Relaxed structures: Li2O

One point defect at a time was put into Li2O: Li vacancy; O vacancy. The perfect cell has 24 atoms. Its lattice was held, and the atoms relaxed.

A neutral Li vacancy in Li2O (Fm-3m), 24-atom cell, relaxed in PBEsol (Quantum ESPRESSO):
{"group": "F-43m", "cell": {"a": 9.164}, "sites": [["Li", "4a", 0, 0, 0], ["Li", "4b", 0, 0, 0.5], ["Li", "4c", 0.25, 0.25, 0.25], ["Li", "24f", 0, 0, 0.2525], ["Li", "24g", 0.0208, 0.25, 0.75], ["O", "16e", 0.1195, 0.1195, 0.6195], ["O", "16e", 0.1234, 0.1234, 0.1234]]}

A neutral O vacancy in Li2O (Fm-3m), 24-atom cell, relaxed in PBEsol (Quantum ESPRESSO):
{"group": "Fm-3m", "cell": {"a": 9.164}, "sites": [["Li", "32f", 0.1238, 0.1238, 0.3762], ["Li", "32f", 0.1292, 0.1292, 0.1292], ["O", "4b", 0, 0, 0.5], ["O", "24d", 0, 0.25, 0.25]]}
